Relaxed structures: KRhO2

The amount of N in KRhO2 was varied, by putting it in place of one O atom in cells of 28, 16 and 8 atoms. In each cell the atoms and the lattice relaxed.

KRhO2 (R-3m), relaxed in HSE06 (VASP):
{"group": "R-3m", "cell": {"a": 3.173, "c": 17.242}, "sites": [["K", "3a", 0, 0, 0], ["O", "6c", 0, 0, 0.2228], ["Rh", "3b", 0, 0, 0.5]]}

N substituting for O in KRhO2 (R-3m), 7.14% N, spin-polarized, relaxed in HSE06 (VASP):
{"group": "R3", "cell": {"a": 8.404, "c": 17.272}, "sites": [["K", "3a", 0, 0, 0.0004], ["K", "9b", 0.0496, 0.24, 0.6656], ["K", "9b", 0.143, 0.7135, 0.9996], ["N", "3a", 0, 0, 0.7882], ["O", "3a", 0, 0, 0.2221], ["O", "9b", 0.048, 0.2392, 0.8895], ["O", "9b", 0.0488, 0.2397, 0.4434], ["O", "9b", 0.142, 0.7143, 0.7767], ["O", "9b", 0.1479, 0.7185, 0.2234], ["Rh", "3a", 0, 0, 0.4999], ["Rh", "9b", 0.0478, 0.2385, 0.1664], ["Rh", "9b", 0.145, 0.7138, 0.4986]]}

N substituting for O in KRhO2 (R-3m), 7.14% N, spin-polarized, relaxed in PBEsol (Quantum ESPRESSO):
{"group": "R3", "cell": {"a": 8.451, "c": 16.851}, "sites": [["K", "3a", 0, 0, 0.9995], ["K", "9b", 0.0463, 0.8095, 0.667], ["K", "9b", 0.1436, 0.4268, 0.0008], ["N", "3a", 0, 0, 0.2135], ["O", "3a", 0, 0, 0.7779], ["O", "9b", 0.0478, 0.8087, 0.89], ["O", "9b", 0.0523, 0.8153, 0.4431], ["O", "9b", 0.142, 0.4269, 0.2234], ["O", "9b", 0.1421, 0.4272, 0.7768], ["Rh", "3a", 0, 0, 0.5001], ["Rh", "9b", 0.047, 0.8125, 0.1683], ["Rh", "9b", 0.1429, 0.4282, 0.5002]]}

N substituting for O in KRhO2 (R-3m), 7.14% N, spin-polarized, relaxed in r2SCAN (VASP):
{"group": "R3", "cell": {"a": 8.464, "c": 17.153}, "sites": [["K", "3a", 0, 0, 0.0005], ["K", "9b", 0.0502, 0.2401, 0.6657], ["K", "9b", 0.1431, 0.7131, 0.9996], ["N", "3a", 0, 0, 0.7868], ["O", "3a", 0, 0, 0.2226], ["O", "9b", 0.0483, 0.2395, 0.8903], ["O", "9b", 0.0487, 0.24, 0.4428], ["O", "9b", 0.1419, 0.7144, 0.7762], ["O", "9b", 0.1484, 0.7188, 0.224], ["Rh", "3a", 0, 0, 0.5], ["Rh", "9b", 0.048, 0.2385, 0.1664], ["Rh", "9b", 0.1457, 0.7137, 0.4983]]}

N substituting for O in KRhO2 (R-3m), 12.5% N, spin-polarized, relaxed in HSE06 (VASP):
{"group": "R3m", "cell": {"a": 6.354, "c": 17.284}, "sites": [["K", "3a", 0, 0, 0.9994], ["K", "9b", 0.001, 0.5005, 0.9988], ["N", "3a", 0, 0, 0.7871], ["O", "3a", 0, 0, 0.2257], ["O", "9b", 0.0014, 0.5007, 0.2223], ["O", "9b", 0.1668, 0.3335, 0.1099], ["Rh", "3a", 0, 0, 0.4994], ["Rh", "9b", 0.0029, 0.5015, 0.4985]]}

N substituting for O in KRhO2 (R-3m), 12.5% N, spin-polarized, relaxed in PBEsol (Quantum ESPRESSO):
{"group": "R3m", "cell": {"a": 6.381, "c": 16.92}, "sites": [["K", "3a", 0, 0, 0.9996], ["K", "9b", 0.0007, 0.5003, 0.9991], ["N", "3a", 0, 0, 0.7855], ["O", "3a", 0, 0, 0.2264], ["O", "9b", 0.0012, 0.5006, 0.2225], ["O", "9b", 0.167, 0.334, 0.1098], ["Rh", "3a", 0, 0, 0.4996], ["Rh", "9b", 0.0037, 0.5019, 0.4983]]}

N substituting for O in KRhO2 (R-3m), 12.5% N, spin-polarized, relaxed in r2SCAN (VASP):
{"group": "R3m", "cell": {"a": 6.394, "c": 17.201}, "sites": [["K", "3a", 0, 0, 0.0006], ["K", "9b", 0.1671, 0.3342, 0.3344], ["N", "3a", 0, 0, 0.2142], ["O", "3a", 0, 0, 0.7735], ["O", "9b", 0.0004, 0.5002, 0.224], ["O", "9b", 0.1674, 0.3348, 0.1104], ["Rh", "3a", 0, 0, 0.5004], ["Rh", "9b", 0.1685, 0.337, 0.835]]}

N substituting for O in KRhO2 (R-3m), 25% N, spin-polarized, relaxed in HSE06 (VASP):
8
Lattice="-3.1795 0 0 -1.5898 -2.7536 0 1.5898 -0.9179 11.5577" pbc="T T T"
K -1.59 -2.754 0.025
O -3.18 -1.836 1.882
Rh -1.59 -0.918 2.974
N -1.59 -2.754 3.728
K 0 -1.836 5.841
O -1.59 -0.918 7.701
Rh -1.59 -2.754 8.672
O 0 -1.836 9.629

N substituting for O in KRhO2 (R-3m), 25% N, spin-polarized, relaxed in PBEsol (Quantum ESPRESSO):
8
Lattice="-3.1758 0 0 -1.5879 -2.7503 0 1.5879 -0.9168 11.396" pbc="T T T"
O -3.176 -1.834 1.826
Rh -1.588 -0.917 2.935
N -1.588 -2.75 3.722
K 0 -1.834 5.759
O -1.588 -0.917 7.599
Rh -1.588 -2.75 8.554
O 0 -1.834 9.505
K -1.588 -0.917 11.383

N substituting for O in KRhO2 (R-3m), 25% N, spin-polarized, relaxed in r2SCAN (VASP):
8
Lattice="-3.1939 0 0 -1.597 -2.766 0 1.597 -0.922 11.5312" pbc="T T T"
K -1.597 -2.766 0.006
O -3.194 -1.844 1.851
Rh -1.597 -0.922 2.971
N -1.597 -2.766 3.743
K 0 -1.844 5.834
O -1.597 -0.922 7.679
Rh -1.597 -2.766 8.655
O 0 -1.844 9.62
